Relaxed structures: Zn2SSe

Biaxial strain was applied to Zn2SSe in the (0001) plane. Positive strain is tensile. The atoms and the rest of the lattice relaxed, so that the only stress is the imposed one.

Zn2SSe (P3m1), relaxed in revPBE+D3 (GPAW):
{"group": "P3m1", "cell": {"a": 3.877, "c": 6.366}, "sites": [["S", "1b", "1/3", "2/3", 0.3764], ["Se", "1c", "2/3", "1/3", 0.8723], ["Zn", "1b", "1/3", "2/3", 0.012], ["Zn", "1c", "2/3", "1/3", 0.4893]]}

Zn2SSe (P3m1), -1.5% biaxial strain in the (0001) plane, relaxed in PBE (VASP):
{"group": "P3m1", "cell": {"a": 3.889, "c": 6.54}, "sites": [["S", "1b", "1/3", "2/3", 0.3741], ["Se", "1c", "2/3", "1/3", 0.8707], ["Zn", "1b", "1/3", "2/3", 0.0142], ["Zn", "1c", "2/3", "1/3", 0.4909]]}

Zn2SSe (P3m1), -1.5% biaxial strain in the (0001) plane, relaxed in revPBE+D3 (GPAW):
{"group": "P3m1", "cell": {"a": 3.819, "c": 6.427}, "sites": [["S", "1b", "1/3", "2/3", 0.3739], ["Se", "1c", "2/3", "1/3", 0.8696], ["Zn", "1b", "1/3", "2/3", 0.0147], ["Zn", "1c", "2/3", "1/3", 0.4918]]}

Zn2SSe (P3m1), +1.5% biaxial strain in the (0001) plane, relaxed in PBE (VASP):
{"group": "P3m1", "cell": {"a": 4.007, "c": 6.429}, "sites": [["S", "1b", "1/3", "2/3", 0.3776], ["Se", "1c", "2/3", "1/3", 0.875], ["Zn", "1b", "1/3", "2/3", 0.0098], ["Zn", "1c", "2/3", "1/3", 0.4875]]}

Zn2SSe (P3m1), +1.5% biaxial strain in the (0001) plane, relaxed in revPBE+D3 (GPAW):
{"group": "P3m1", "cell": {"a": 3.936, "c": 6.308}, "sites": [["S", "1b", "1/3", "2/3", 0.3788], ["Se", "1c", "2/3", "1/3", 0.8749], ["Zn", "1b", "1/3", "2/3", 0.0094], ["Zn", "1c", "2/3", "1/3", 0.4869]]}

Zn2SSe (P3m1), +3% biaxial strain in the (0001) plane, relaxed in PBE (VASP):
{"group": "P3m1", "cell": {"a": 4.067, "c": 6.377}, "sites": [["S", "1b", "1/3", "2/3", 0.3791], ["Se", "1c", "2/3", "1/3", 0.877], ["Zn", "1b", "1/3", "2/3", 0.0079], ["Zn", "1c", "2/3", "1/3", 0.486]]}

Zn2SSe (P3m1), +3% biaxial strain in the (0001) plane, relaxed in revPBE+D3 (GPAW):
{"group": "P3m1", "cell": {"a": 3.994, "c": 6.254}, "sites": [["S", "1b", "1/3", "2/3", 0.3809], ["Se", "1c", "2/3", "1/3", 0.8774], ["Zn", "1b", "1/3", "2/3", 0.0069], ["Zn", "1c", "2/3", "1/3", 0.4849]]}

Zn2SSe (P3m1), +3% biaxial strain in the (0001) plane, other dimensions held, relaxed in PBE (VASP):
{"group": "P3m1", "cell": {"a": 4.067, "c": 6.484}, "sites": [["S", "1b", "1/3", "2/3", 0.3773], ["Se", "1c", "2/3", "1/3", 0.8757], ["Zn", "1b", "1/3", "2/3", 0.0093], ["Zn", "1c", "2/3", "1/3", 0.4877]]}

Zn2SSe (P3m1), +3% biaxial strain in the (0001) plane, other dimensions held, relaxed in revPBE+D3 (GPAW):
{"group": "P3m1", "cell": {"a": 3.994, "c": 6.366}, "sites": [["S", "1b", "1/3", "2/3", 0.3788], ["Se", "1c", "2/3", "1/3", 0.8758], ["Zn", "1b", "1/3", "2/3", 0.0088], ["Zn", "1c", "2/3", "1/3", 0.4866]]}
